Relaxed structures from a DFT study of interstitial Mn in Ga2O3 (C2/m)

They can include metastable forms and reference structures, such as a clean host or a free molecule. Learned potentials proposed many of the starting structures, and made any amorphous part.

A periodic cell (Ga64MnO96, charge +3, atomic moments summing to 3.9 μB), relaxed in r2SCAN:
161
Lattice="0 -12.1589 0 10.8679 0 5.6456 -2.7772 -6.0795 11.2817" pbc="T T T"
O -0.298 -10.565 1.362
O -0.299 -7.66 1.361
O -0.281 -4.602 1.392
O -0.281 -1.46 1.392
Ga 0.767 -12.096 1.681
Ga 0.762 -6.126 1.681
Ga 0.673 -3.03 1.665
O 3.46 -10.649 2.163
O 3.458 -7.582 2.165
O 3.558 -4.567 2.244
O 3.558 -1.508 2.245
Ga -0.291 -9.112 2.56
O 1.165 -3.034 3.429
O 1.147 -12.099 3.474
O 1.142 -6.126 3.474
O 1.18 -9.111 3.589
Ga 3.88 -10.697 3.931
Ga 3.88 -7.537 3.932
Ga 4.067 -4.562 4.005
Ga 4.067 -1.514 4.005
O 5.054 -12.103 4.25
O 4.807 -9.117 4.167
O 5.055 -6.131 4.25
O 5.063 -3.038 4.294
Ga 0.832 -13.677 4.589
Ga 6.938 -12.19 4.626
Ga 6.938 -6.039 4.633
Ga 0.831 -4.549 4.589
Ga 6.961 -3.035 4.626
Ga 0.823 -10.644 4.744
Ga 0.823 -7.58 4.743
Ga 6.474 -9.113 4.823
O 2.717 -13.656 5.294
O 8.818 -12.104 5.276
O 9.059 -9.121 5.341
O 8.818 -6.127 5.277
O 2.717 -4.572 5.293
O 8.838 -3.034 5.327
O 2.699 -10.648 5.351
O 2.698 -7.578 5.352
O 0.639 -12.147 6.017
O 6.747 -10.58 6.033
O 6.749 -7.645 6.035
O 0.637 -6.079 6.017
O 6.796 -4.573 6.021
O 0.662 -3.033 5.973
O 6.794 -1.494 6.02
O 0.632 -9.114 6.097
Ga 2.548 -12.168 6.726
Ga 8.622 -10.716 6.678
Ga 2.546 -9.113 6.747
Ga 8.623 -7.508 6.682
Ga 2.547 -6.055 6.725
Ga 8.688 -4.537 6.719
Ga 2.541 -3.032 6.692
Ga 8.687 -1.527 6.717
O -1.669 -13.662 7.004
O 4.468 -12.168 7.028
O -1.717 -10.626 6.982
O 4.488 -9.11 6.973
O -1.718 -7.602 6.984
O 4.468 -6.055 7.026
O -1.668 -4.565 7.009
O 4.46 -3.031 7.031
Ga -0.684 -15.192 7.279
Ga 5.462 -13.682 7.34
Ga -0.705 -12.134 7.308
Ga -0.704 -6.094 7.31
Ga 5.461 -4.54 7.339
Ga 5.392 -10.649 7.404
Ga -0.733 -9.114 7.367
Ga 5.392 -7.572 7.404
O 2.197 -13.677 7.859
O 8.275 -12.152 7.863
O 2.224 -10.639 7.875
O 8.511 -9.112 7.88
O 2.221 -7.585 7.872
O 8.277 -6.071 7.864
O 2.197 -4.546 7.856
O 8.317 -3.032 7.868
O -0.082 -15.187 8.998
O 5.937 -13.658 9.11
O -0.163 -12.095 9.055
O 5.961 -10.596 9.136
O -0.217 -9.114 9.115
O 5.963 -7.629 9.136
O -0.16 -6.132 9.056
O 5.937 -4.566 9.108
Ga 2.67 -13.681 9.631
Ga 8.781 -12.14 9.635
Ga 8.782 -6.085 9.635
Ga 2.673 -4.543 9.627
Ga 8.806 -3.033 9.635
Ga 2.624 -10.645 9.659
Ga 2.622 -7.581 9.656
O 9.752 -10.531 9.798
Ga 8.518 -9.114 9.777
O 9.75 -7.694 9.801
O -2.4 -16.715 9.928
O 3.671 -15.191 9.94
O -2.405 -13.675 9.927
O 9.781 -13.65 9.912
O 3.653 -12.15 9.939
O 3.619 -9.112 9.919
O 3.653 -6.077 9.936
O 9.78 -4.574 9.915
Ga -0.471 -16.735 10.12
Ga -0.482 -13.644 10.128
Ga 5.577 -15.193 10.248
Ga 5.553 -12.151 10.273
Ga -0.578 -10.623 10.274
Ga 5.465 -9.113 10.33
Ga -0.578 -7.603 10.274
Ga 5.553 -6.074 10.271
O 1.33 -16.717 10.934
O 7.461 -15.194 10.924
O 1.326 -13.672 10.938
O 7.45 -12.125 10.951
O 1.313 -10.628 10.972
O 1.314 -7.602 10.97
O 7.451 -6.101 10.95
Mn -2.637 -15.197 11.108
O 7.315 -9.114 11.07
O -0.816 -15.196 11.453
O -0.737 -12.141 11.624
O -0.735 -6.092 11.625
O 5.389 -13.68 11.669
O 5.352 -10.661 11.684
O -0.753 -9.116 11.664
O 5.354 -7.569 11.684
O 5.387 -4.548 11.666
Ga 1.027 -15.194 12.323
Ga 7.318 -13.649 12.294
Ga 1.123 -12.144 12.327
Ga 1.121 -6.09 12.325
Ga 7.323 -4.58 12.291
Ga 7.219 -10.651 12.431
Ga 1.122 -9.116 12.375
Ga 7.22 -7.576 12.432
O 2.973 -15.198 12.692
O 3.027 -12.166 12.732
O 3.039 -9.118 12.695
O 3.025 -6.069 12.727
Ga 3.988 -16.705 12.893
Ga 3.989 -13.692 12.895
Ga 4.02 -10.639 12.986
Ga 4.02 -7.596 12.982
O 7.007 -15.195 13.404
O 6.9 -12.199 13.531
O 6.899 -6.028 13.533
O 6.865 -9.114 13.556
O 4.571 -16.545 14.742
O 4.572 -13.855 14.745
O 4.532 -10.651 14.748
O 4.53 -7.581 14.745
Ga 5.969 -15.203 14.805
Ga 7.452 -12.195 15.289
Ga 7.395 -9.114 15.306
Ga 7.454 -6.035 15.289
O 8.386 -10.638 15.557
O 8.386 -7.592 15.556

A periodic cell (Ga32MnO48, charge +3, atomic moments summing to 3.8 μB), relaxed in r2SCAN:
81
Lattice="7.5168 1.5199 -5.6385 -6.1282 7.5993 -0.0024 4.7396 7.5993 5.6432" pbc="T T T"
O 3.456 6.146 -5.307
Ga 5.332 3.071 -4.685
Ga 5.284 6.113 -4.622
O 7.199 3.055 -4.302
O 1.053 7.565 -4.292
Ga 2.004 9.1 -4.113
Ga 8.192 4.576 -3.968
Ga 2.092 6.055 -4.037
O 4.851 1.573 -3.524
O 4.859 4.577 -3.501
O 4.911 7.859 -3.285
O 2.52 9.117 -2.269
Mn 4.353 9.557 -2.282
O 2.518 6.066 -2.249
O 8.746 7.548 -2.249
O 2.587 12.085 -2.214
O 2.689 3.071 -2.048
Ga -0.767 9.115 -1.761
Ga 5.342 4.536 -1.721
Ga -0.68 6.085 -1.659
Ga 5.619 7.498 -1.537
O 0.231 10.628 -1.481
O 0.309 4.555 -1.435
O 6.502 5.956 -1.44
O 0.28 7.634 -1.429
O 6.486 9.14 -1.416
O 6.556 12.169 -1.44
Ga 8.441 9.088 -1.167
Ga 8.414 6.034 -1.082
Ga 2.187 1.532 -0.97
Ga 2.197 4.6 -0.983
Ga 2.16 7.558 -1.049
Ga 2.039 10.689 -0.994
O 4.186 10.475 -0.585
O 4.12 7.64 -0.413
O -2.023 9.137 -0.395
O 10.248 9.14 -0.395
Ga 6.072 10.709 -0.443
O 4.101 4.614 -0.344
O -2.016 6.101 -0.337
O 4.136 13.615 -0.344
O 2.048 6.104 0.332
O -4.088 7.614 0.337
O 8.186 7.583 0.286
O 2.035 9.151 0.285
O 8.063 10.66 0.277
O 2.078 12.138 0.342
O 2.029 3.067 0.393
Ga -2.069 7.652 0.874
Ga 3.954 6.087 1.043
Ga 3.896 9.105 1.024
Ga -2.172 10.687 1.045
Ga 3.902 15.222 1.004
Ga 3.88 12.246 1.129
O 5.897 12.024 1.228
O 5.869 6.166 1.302
O -0.224 7.602 1.325
O 5.927 9.274 1.253
O -0.253 10.695 1.302
O -0.35 4.582 1.382
Ga 0.716 6.069 1.635
Ga 6.879 7.671 1.633
Ga 0.689 9.158 1.643
Ga 0.695 12.231 1.624
Ga 7.085 10.644 1.887
O -2.423 9.121 2.105
O 3.603 10.653 2.122
O 3.594 4.584 2.199
O 3.604 7.62 2.163
O 3.562 13.73 2.216
O 1.275 9.131 3.383
O 1.265 12.248 3.373
O 1.174 15.265 3.414
Ga 4.086 7.59 3.936
Ga 4.053 10.634 3.924
Ga -2.056 12.102 3.958
O 5.058 9.132 4.207
O -1.083 13.66 4.242
Ga 0.927 10.721 4.456
Ga 0.813 13.727 4.553
O 2.714 10.649 5.24

A periodic cell (Ga64MnO96, charge +2, atomic moments summing to 4.7 μB), relaxed in r2SCAN:
161
Lattice="0 -12.1589 0 10.8679 0 5.6456 -2.7772 -6.0795 11.2817" pbc="T T T"
O -0.266 -10.638 1.402
O -0.346 -7.638 1.418
O -0.325 -4.558 1.384
O -0.346 -1.477 1.415
Ga 0.728 -12.162 1.68
Ga 0.725 -9.113 1.681
Ga 0.603 -6.106 1.743
Ga 0.599 -3.009 1.749
O 3.549 -10.637 2.186
O 3.546 -7.601 2.203
O 3.551 -1.513 2.204
O 3.504 -4.56 2.281
O 1.176 -12.17 3.458
O 1.174 -9.109 3.459
O 1.16 -6.079 3.479
O 1.159 -3.039 3.482
Ga 4.073 -10.635 3.932
Ga 4.061 -7.596 3.959
Ga 4.018 -4.556 4.026
Ga 4.062 -1.518 3.959
O 5.051 -12.156 4.291
O 5.05 -9.115 4.292
O 5.032 -6.074 4.281
O 5.033 -3.04 4.283
Ga 6.987 -12.171 4.531
Ga 6.987 -9.104 4.536
Ga 0.793 -13.68 4.613
Ga 0.802 -10.64 4.586
Ga 0.792 -7.599 4.612
Ga 6.926 -6.067 4.604
Ga 0.812 -4.56 4.636
Ga 6.926 -3.05 4.607
O 2.73 -10.638 5.235
O 2.725 -13.68 5.273
O 8.862 -12.17 5.279
O 8.859 -9.109 5.281
O 2.723 -7.598 5.273
O 8.798 -6.093 5.315
O 2.694 -4.559 5.338
O 8.797 -3.027 5.316
O 6.889 -10.638 5.865
O 0.654 -12.139 6.02
O 0.654 -9.141 6.022
O 6.758 -7.621 5.996
O 0.656 -6.1 6.024
O 6.755 -4.561 6.004
O 0.657 -3.018 6.026
O 6.76 -1.498 5.995
Ga 2.601 -12.204 6.54
Ga 2.594 -9.071 6.543
Ga 8.744 -10.639 6.637
Ga 8.627 -7.614 6.697
Ga 2.532 -6.077 6.726
Ga 8.63 -4.562 6.708
Ga 2.533 -3.04 6.725
Ga 8.626 -1.508 6.697
O -1.696 -13.7 7.018
O -1.706 -10.637 7.005
O -1.688 -7.587 7.031
O 4.441 -6.098 7.036
O -1.681 -4.56 7.031
O 4.44 -3.02 7.038
O 4.506 -12.085 7.106
O 4.502 -9.194 7.119
Ga 5.699 -10.639 7.167
Ga -0.684 -15.207 7.322
Ga 5.465 -13.677 7.335
Ga -0.746 -12.172 7.27
Ga -0.73 -9.112 7.292
Ga 5.465 -7.598 7.338
Ga -0.684 -6.071 7.322
Ga 5.419 -4.558 7.307
O 2.391 -10.637 7.72
O 2.221 -13.615 7.84
O 8.225 -12.114 7.832
O 8.228 -9.165 7.833
O 2.214 -7.658 7.839
O 8.287 -6.088 7.864
O 2.168 -4.559 7.875
O 8.288 -3.033 7.864
Ga 3.817 -10.627 8.918
O -0.207 -15.183 9.089
O 5.946 -13.692 9.104
O -0.278 -12.106 9.086
O 5.752 -10.637 9.052
O -0.259 -9.207 9.107
O 5.951 -7.584 9.105
O -0.202 -6.1 9.09
O 5.908 -4.56 9.075
Mn 1.194 -10.696 9.199
Ga 2.651 -13.641 9.633
Ga 8.769 -12.16 9.592
Ga 8.772 -9.126 9.592
Ga 2.646 -7.635 9.632
Ga 8.763 -6.079 9.636
Ga 2.66 -4.559 9.641
Ga 8.764 -3.045 9.638
O 3.635 -15.178 9.92
O 9.759 -13.675 9.917
O 3.696 -12.15 9.939
O 9.768 -10.643 9.9
O 3.7 -9.116 9.949
O 9.758 -7.608 9.92
O 3.634 -6.099 9.917
O 9.772 -4.562 9.927
Ga -0.556 -16.719 10.234
Ga 5.551 -15.218 10.238
Ga 5.548 -6.06 10.24
Ga -0.596 -13.683 10.259
Ga 5.596 -12.246 10.347
Ga -0.589 -7.594 10.263
Ga 5.599 -9.027 10.352
Ga -0.905 -10.625 10.581
O 1.314 -16.715 10.933
O 7.435 -15.206 10.948
O 1.29 -13.631 10.919
O 7.451 -12.152 10.926
O 7.454 -9.126 10.926
O 1.291 -7.642 10.922
O 7.438 -6.074 10.95
O 1.111 -10.638 11.1
O -0.744 -15.189 11.636
O 5.394 -10.639 11.639
O -0.742 -6.086 11.635
O 5.378 -4.56 11.624
O 5.386 -13.705 11.668
O -0.861 -12.21 11.69
O -0.858 -9.058 11.704
O 5.388 -7.569 11.671
Ga 1.141 -15.19 12.317
Ga 7.262 -10.639 12.344
Ga 1.142 -6.084 12.317
Ga 7.272 -4.561 12.339
Ga 7.272 -13.71 12.352
Ga 1.117 -12.137 12.368
Ga 1.121 -9.139 12.376
Ga 7.281 -7.569 12.351
O 3.038 -15.189 12.664
O 3.033 -12.155 12.671
O 3.034 -9.119 12.672
O 3.039 -6.083 12.662
Ga 4.038 -16.715 12.913
Ga 4.032 -10.637 12.936
Ga 4.03 -13.667 12.953
Ga 4.03 -7.604 12.954
O 6.911 -15.215 13.504
O 6.902 -12.174 13.47
O 6.898 -9.103 13.468
O 6.917 -6.068 13.504
O 4.54 -16.717 14.671
O 4.544 -13.654 14.713
O 4.536 -10.637 14.716
O 4.542 -7.622 14.714
Ga 7.418 -15.208 15.265
Ga 7.3 -12.195 15.252
Ga 7.294 -9.088 15.251
Ga 7.423 -6.082 15.263
O 8.38 -13.664 15.538
O 8.246 -10.639 15.541
O 8.386 -7.626 15.538
O 8.411 -16.723 15.568

A periodic cell (Ga64MnO96, charge +2, atomic moments summing to 4.7 μB), relaxed in r2SCAN:
161
Lattice="0 -12.1589 0 10.8679 0 5.6456 -2.7772 -6.0795 11.2817" pbc="T T T"
O -0.278 -10.625 1.401
O -0.278 -7.605 1.401
O -0.288 -4.563 1.394
O -0.288 -1.511 1.387
Ga 0.702 -12.152 1.68
Ga 0.731 -9.114 1.694
Ga 0.705 -6.08 1.684
Ga 0.696 -3.036 1.663
O 3.541 -10.641 2.178
O 3.543 -7.606 2.18
O 3.556 -4.562 2.167
O 3.555 -1.524 2.167
O 1.206 -3.039 3.428
O 1.19 -12.148 3.454
O 1.169 -9.119 3.496
O 1.193 -6.091 3.458
Ga 4.08 -10.661 3.917
Ga 4.079 -7.588 3.92
Ga 4.038 -4.556 3.944
Ga 4.032 -1.532 3.946
O 5.037 -12.181 4.25
O 5.04 -6.068 4.248
O 5.035 -3.043 4.242
O 5.015 -9.125 4.303
Ga 0.828 -13.684 4.584
Ga 6.952 -12.166 4.596
Ga 0.793 -10.649 4.611
Ga 6.958 -9.123 4.591
Ga 0.796 -7.591 4.619
Ga 6.955 -6.08 4.593
Ga 0.83 -4.555 4.586
Ga 6.944 -3.044 4.607
O 2.711 -13.666 5.277
O 8.832 -12.157 5.302
O 2.74 -10.628 5.268
O 8.852 -9.123 5.28
O 2.743 -7.616 5.273
O 8.834 -6.086 5.3
O 2.715 -4.568 5.275
O 8.824 -3.04 5.307
O 0.68 -12.112 6.023
O 6.807 -10.653 5.976
O 6.807 -7.589 5.974
O 0.685 -6.124 6.028
O 6.782 -4.557 5.99
O 0.664 -3.04 5.987
O 6.777 -1.519 5.994
O 0.557 -9.107 6.123
Ga 2.935 -9.125 6.431
Ga 2.573 -12.176 6.67
Ga 8.691 -10.639 6.672
Ga 8.691 -7.597 6.67
Ga 2.59 -6.04 6.666
Ga 8.667 -4.561 6.698
Ga 2.54 -3.031 6.675
Ga 8.664 -1.519 6.7
O -1.679 -13.699 7.02
O 4.467 -12.141 7.022
O 4.485 -6.074 7.013
O -1.681 -4.554 7.022
O 4.438 -3.033 7.003
Ga -1.119 -9.136 7.063
O 4.642 -9.116 7.064
Ga -0.67 -15.206 7.299
Ga 5.445 -13.682 7.296
Ga -0.677 -12.198 7.305
Ga 5.561 -10.686 7.341
Ga 5.558 -7.541 7.336
Ga -0.683 -6.059 7.301
Ga 5.458 -4.535 7.299
O 2.173 -13.661 7.833
O 8.279 -9.118 7.823
O 2.178 -4.56 7.833
O 8.311 -12.146 7.854
O 2.343 -10.577 7.863
O 2.409 -7.604 7.874
O 8.307 -6.09 7.852
O 8.322 -3.039 7.858
Mn 1.133 -9.029 8.203
O -0.575 -9.142 8.987
O -0.188 -15.207 9.072
O 5.94 -13.693 9.06
O -0.213 -12.144 9.075
O 5.963 -10.659 9.117
O 5.956 -7.575 9.116
O -0.212 -6.124 9.072
O 5.95 -4.534 9.063
Ga 2.64 -13.694 9.605
Ga 8.775 -12.158 9.631
Ga 8.752 -9.116 9.582
Ga 8.778 -6.077 9.627
Ga 2.642 -4.529 9.605
Ga 8.796 -3.038 9.63
Ga 2.781 -10.675 9.713
Ga 2.813 -7.543 9.744
O 3.653 -15.191 9.895
O 9.793 -13.669 9.923
O 3.689 -12.213 9.909
O 9.761 -10.624 9.941
O 3.718 -9.118 9.938
O 9.763 -7.609 9.934
O 3.704 -5.998 9.923
O 9.794 -4.566 9.925
Ga -0.57 -16.723 10.224
Ga 5.571 -15.195 10.229
Ga -0.574 -13.692 10.229
Ga 5.589 -12.203 10.236
Ga 5.601 -6.03 10.236
Ga -0.668 -10.686 10.272
Ga 5.617 -9.119 10.25
Ga -0.679 -7.57 10.281
O 1.311 -16.735 10.91
O 7.459 -15.198 10.933
O 1.31 -13.67 10.912
O 7.435 -12.191 10.935
O 1.299 -10.603 10.851
O 1.306 -7.639 10.85
O 7.441 -6.051 10.936
O 7.468 -9.121 10.951
O -0.739 -15.202 11.635
O 5.386 -13.699 11.628
O -0.746 -12.157 11.637
O 5.36 -10.649 11.639
O -0.759 -9.119 11.599
O 5.361 -7.594 11.64
O -0.747 -6.087 11.633
O 5.39 -4.54 11.629
Ga 1.146 -15.202 12.3
Ga 7.275 -13.705 12.332
Ga 1.141 -12.167 12.308
Ga 7.176 -10.701 12.343
Ga 1.141 -9.122 12.294
Ga 7.18 -7.551 12.345
Ga 1.141 -6.078 12.309
Ga 7.274 -4.541 12.332
O 3.043 -12.161 12.633
O 9.068 -10.775 12.626
O 3.043 -9.123 12.64
O 9.073 -7.491 12.626
O 3.044 -6.087 12.634
O 3.04 -15.205 12.655
Ga 4.054 -16.723 12.928
Ga 4.052 -13.685 12.929
Ga 4.033 -10.643 12.961
Ga 4.035 -7.604 12.966
O 6.912 -15.203 13.499
O 6.845 -12.21 13.496
O 6.954 -9.127 13.477
O 6.847 -6.041 13.495
O 4.499 -16.723 14.71
O 4.497 -13.684 14.709
O 4.539 -10.637 14.72
O 4.541 -7.609 14.723
Ga 7.412 -15.207 15.262
Ga 7.356 -12.191 15.253
Ga 7.356 -9.128 15.268
Ga 7.352 -6.06 15.254
O 8.4 -16.733 15.547
O 8.398 -13.681 15.548
O 8.322 -10.667 15.573
O 8.32 -7.586 15.562

A periodic cell (Ga32MnO48, charge +2, atomic moments summing to 4.7 μB), relaxed in r2SCAN:
81
Lattice="7.5168 1.5199 -5.6385 -6.1282 7.5993 -0.0024 4.7396 7.5993 5.6432" pbc="T T T"
O 3.44 6.134 -5.279
Ga 5.224 3.106 -4.633
Ga 5.362 6.093 -4.622
O 7.105 3.168 -4.305
O 0.955 7.453 -4.232
Ga 1.591 9.107 -4.222
Ga 2.089 6.013 -4.017
O 4.998 1.512 -3.515
Ga 4.077 9.124 -3.53
O 4.909 4.617 -3.449
O 5.027 7.586 -3.336
O 2.533 9.086 -2.449
O 2.612 12.119 -2.253
O 2.598 3.031 -2.23
O 2.509 6.087 -2.234
O 8.861 7.541 -2.118
Ga -0.692 5.971 -1.783
Ga -0.727 9.173 -1.766
Ga 5.45 4.548 -1.702
Ga 5.59 10.684 -1.551
Ga 5.59 7.557 -1.547
O 0.341 10.624 -1.466
O 0.318 4.496 -1.426
O 6.509 6.017 -1.382
O 6.498 12.226 -1.37
O 0.172 7.581 -1.273
O 6.517 9.12 -1.345
Ga 2.186 1.546 -1.053
Ga 2.229 4.537 -1.082
Ga 2.18 7.546 -1.051
Ga 8.415 9.122 -1.062
Ga 2.225 10.645 -1.089
Ga 8.391 6.017 -1.047
O -2.034 5.941 -0.455
O 4.135 4.554 -0.386
O 4.12 7.596 -0.418
O -2.039 9.245 -0.436
O 4.13 10.588 -0.408
O 4.114 13.603 -0.365
O 10.279 9.111 -0.346
O 2.08 9.112 0.202
O 2.055 3.013 0.349
O 2.092 6.032 0.297
O 8.15 7.583 0.349
O 8.15 10.649 0.34
O 2.048 12.104 0.313
O -4.278 7.603 0.434
Mn -1.361 7.579 0.452
Ga 3.973 6.057 0.988
Ga 3.975 9.088 0.974
Ga -2.151 10.643 1.006
Ga 3.92 12.103 1.015
Ga 3.839 15.123 0.987
O -0.247 4.634 1.397
O 5.856 6.085 1.361
O 5.849 9.081 1.381
O -0.234 10.584 1.359
O 5.818 12.107 1.353
Ga 0.707 3.077 1.632
Ga 0.709 12.152 1.625
O 0.082 7.615 1.666
Ga 6.866 7.583 1.706
Ga 0.958 9.2 1.716
Ga 6.83 10.606 1.66
Ga 0.938 6.023 1.751
O 3.521 7.58 2.128
O 3.593 4.544 2.166
O 3.521 10.577 2.156
O 3.471 13.616 2.152
O -2.506 9.152 2.305
O 1.177 12.17 3.397
O 1.34 9.171 3.5
O 1.201 15.206 3.49
Ga 4.011 7.592 3.895
Ga 4.015 10.595 3.938
Ga -2.089 12.177 3.945
O 5.028 9.093 4.24
O -1.103 13.697 4.269
Ga 0.869 10.688 4.587
Ga 0.809 13.656 4.569
O 2.717 10.683 5.287

A periodic cell (Ga64MnO96, charge +2, atomic moments summing to 4.7 μB), relaxed in r2SCAN:
161
Lattice="0 -12.1589 0 10.8679 0 5.6456 -2.7772 -6.0795 11.2817" pbc="T T T"
O -0.309 -10.633 1.359
O -0.27 -7.552 1.405
O -0.268 -1.555 1.403
Ga 0.688 -12.149 1.661
Ga 0.687 -9.116 1.661
O 0.022 -4.553 1.679
Ga 0.897 -6.143 1.768
Ga 0.896 -2.963 1.767
O 3.567 -10.639 2.216
O 3.562 -7.583 2.208
O 3.534 -4.56 2.185
O 3.553 -1.536 2.208
O 1.193 -12.138 3.427
O 1.195 -9.133 3.426
O 1.293 -6.124 3.545
O 1.291 -2.985 3.546
Ga 4.031 -10.641 3.992
Ga 4.012 -7.602 3.992
Ga 4 -4.563 3.952
Ga 4.008 -1.522 3.991
O -1.044 -13.616 4.285
O 5.026 -12.167 4.274
O 5.029 -9.116 4.272
O -1.043 -7.658 4.282
O 5.006 -6.074 4.299
O -1.036 -4.556 4.313
O 5.006 -3.048 4.288
Ga 0.846 -13.617 4.63
Ga 6.933 -12.147 4.574
Ga 0.819 -10.637 4.59
Ga 6.934 -9.133 4.574
Ga 0.848 -7.653 4.627
Ga 6.913 -6.122 4.583
Ga 0.87 -4.554 4.62
Ga 6.91 -2.999 4.589
O 8.817 -6.231 5.192
O 8.816 -2.893 5.2
O 2.694 -13.631 5.325
O 8.823 -12.149 5.272
O 2.698 -10.638 5.301
O 8.823 -9.13 5.272
O 2.696 -7.641 5.324
O 2.733 -4.559 5.341
O 0.634 -12.133 6.004
O 6.771 -10.639 5.98
O 0.635 -9.141 6.001
O 6.779 -7.57 6.015
O 0.608 -6.083 6.019
O 0.608 -3.033 6.022
O 6.778 -1.546 6.014
O 6.579 -4.557 6.103
Mn 9.453 -4.565 6.098
Ga 8.695 -7.618 6.649
Ga 8.697 -1.5 6.65
Ga 2.524 -12.134 6.708
Ga 8.657 -10.637 6.665
Ga 2.524 -9.14 6.709
Ga 2.422 -6.139 6.71
Ga 2.421 -2.974 6.718
O -1.707 -13.684 7.005
O 4.433 -12.139 7.037
O -1.716 -10.638 7.036
O 4.433 -9.138 7.032
O -1.706 -7.595 7.004
O 4.31 -6.213 7.031
O -1.709 -4.561 7.02
O 4.312 -2.905 7.013
Ga 4.936 -4.559 7.115
Ga -0.716 -15.202 7.341
Ga 5.44 -13.639 7.303
Ga -0.703 -12.158 7.296
Ga 5.449 -10.638 7.301
Ga -0.702 -9.119 7.295
Ga 5.442 -7.639 7.301
Ga -0.714 -6.079 7.34
O 8.31 -12.169 7.82
O 8.309 -9.104 7.821
O 2.223 -4.558 7.848
Ga 7.425 -4.554 7.772
O 2.089 -13.63 7.881
O 2.151 -10.638 7.869
O 2.089 -7.643 7.878
O 8.356 -6.109 7.964
O 8.353 -2.999 7.969
O 5.896 -4.558 8.864
O -0.195 -15.21 9.091
O 5.92 -13.689 9.068
O -0.302 -12.143 9.087
O 5.941 -10.638 9.071
O -0.296 -9.14 9.085
O 5.919 -7.59 9.069
O -0.195 -6.07 9.091
Ga 2.655 -13.679 9.623
Ga 8.771 -12.142 9.592
Ga 2.661 -10.639 9.628
Ga 8.771 -9.132 9.594
Ga 2.654 -7.6 9.619
Ga 2.611 -4.556 9.64
Ga 8.905 -6.122 9.759
Ga 8.903 -2.992 9.761
O 3.658 -15.212 9.865
O 3.655 -12.162 9.913
O 9.77 -10.637 9.901
O 3.655 -9.115 9.911
O 3.649 -6.064 9.88
Ga 5.534 -15.166 10.24
Ga -0.562 -13.689 10.24
Ga 5.554 -12.153 10.223
Ga 5.553 -9.125 10.225
Ga -0.56 -7.594 10.236
Ga 5.531 -6.117 10.241
Ga -0.583 -16.72 10.257
Ga -0.598 -10.641 10.263
O 1.303 -16.717 10.948
O 7.435 -15.226 10.901
O 1.331 -13.685 10.935
O 7.441 -12.171 10.902
O 1.322 -10.64 10.925
O 7.441 -9.104 10.902
O 1.331 -7.593 10.934
O 7.435 -6.052 10.898
O -0.748 -15.194 11.641
O 5.382 -13.687 11.618
O -0.706 -12.18 11.618
O 5.387 -10.638 11.629
O -0.711 -9.1 11.612
O 5.381 -7.591 11.622
O -0.75 -6.079 11.639
O 5.38 -4.563 11.551
Ga 1.135 -15.199 12.345
Ga 7.262 -13.684 12.302
Ga 1.186 -12.157 12.308
Ga 7.275 -10.639 12.271
Ga 1.183 -9.119 12.307
Ga 7.264 -7.595 12.302
Ga 1.132 -6.08 12.345
Ga 7.259 -4.56 12.327
O 3.056 -15.203 12.622
O 3.05 -6.076 12.638
O 3.077 -12.144 12.683
O 3.074 -9.132 12.68
Ga 4.049 -16.718 12.911
Ga 4.044 -13.686 12.93
Ga 4.044 -7.592 12.934
Ga 4.091 -10.637 12.981
O 6.88 -12.156 13.432
O 6.881 -9.124 13.433
O 6.881 -15.198 13.465
O 6.883 -6.081 13.464
O 4.53 -16.719 14.686
O 4.498 -13.698 14.703
O 4.502 -7.583 14.706
O 4.517 -10.639 14.788
Ga 7.37 -15.219 15.239
Ga 7.399 -12.239 15.159
Ga 7.391 -9.043 15.163
Ga 7.37 -6.063 15.239
O 8.383 -16.721 15.531
O 8.394 -13.718 15.53
O 8.395 -7.565 15.525
O 8.229 -10.64 15.702

A periodic cell (Ga32MnO48, charge +4, atomic moments summing to 2.9 μB), relaxed in r2SCAN:
81
Lattice="7.5168 1.5199 -5.6385 -6.1282 7.5993 -0.0024 4.7396 7.5993 5.6432" pbc="T T T"
O 3.445 6.075 -5.28
Ga 5.382 3.053 -4.676
Ga 5.339 6.051 -4.567
O 7.292 3.043 -4.364
O 1.136 7.55 -4.307
Ga 8.186 4.605 -3.981
Ga 2.081 6.014 -4.007
Ga 2.051 9.09 -3.944
O 5.092 1.493 -3.585
O 5.042 4.5 -3.42
O 4.992 7.572 -3.425
O 2.729 2.847 -2.164
O 2.601 6 -2.242
O 8.653 7.631 -2.234
O 2.658 9.089 -2.221
O 2.589 12.162 -2.243
Ga -1.994 9.087 -2.131
Ga 5.503 7.526 -1.675
Ga 5.52 10.641 -1.717
Ga 5.49 4.442 -1.638
Ga -0.634 6.136 -1.644
O 0.347 4.547 -1.454
O 6.432 12.184 -1.358
O 6.446 5.996 -1.344
O 0.316 7.711 -1.302
O 6.403 9.087 -1.302
O 0.318 10.467 -1.315
Ga 2.267 7.532 -1.164
Ga 8.354 6.076 -1.091
Ga 2.282 10.656 -1.149
Ga 2.24 4.55 -1.014
Ga 8.304 9.073 -0.967
Ga 1.85 1.503 -0.82
O 4.111 4.506 -0.35
O -2.011 6.102 -0.359
O 4.132 7.58 -0.361
O 10.228 9.087 -0.398
O 4.144 10.611 -0.374
O 4.122 13.663 -0.384
O -1.83 9.098 -0.293
Mn 0.031 9.106 -0.028
O 2.041 3.024 0.342
O 2.064 6.085 0.32
O 8.199 7.543 0.348
O -4.092 7.602 0.346
O 1.897 9.106 0.252
O 2.064 12.122 0.332
O 8.195 10.642 0.399
Ga 4.278 9.111 0.814
Ga 3.929 6.046 0.988
Ga 3.906 12.173 1.008
Ga 3.995 15.137 0.97
Ga -2.212 7.556 1.118
Ga -2.21 10.67 1.131
O -0.27 4.614 1.318
O -0.229 7.758 1.293
O -0.247 10.489 1.273
O 5.819 6.048 1.425
O 5.798 12.073 1.436
O 5.966 9.061 1.478
Ga 0.693 6.161 1.618
Ga 0.693 12.07 1.62
Ga 6.909 7.492 1.662
Ga 6.893 10.632 1.681
O 3.409 7.749 2.139
Ga 1.974 9.094 2.093
O 3.406 10.463 2.149
O 3.573 4.598 2.214
O -2.589 9.116 2.19
O 3.606 13.67 2.219
O 1.185 12.143 3.403
O 1.345 15.335 3.457
O 1.093 9.115 3.592
Ga 3.991 7.571 3.934
Ga 3.975 10.716 3.941
Ga -2.035 12.196 3.976
O 4.919 9.144 4.128
O -1.021 13.742 4.176
Ga 0.879 13.642 4.608
Ga 0.794 10.676 4.654
O 2.71 10.667 5.282
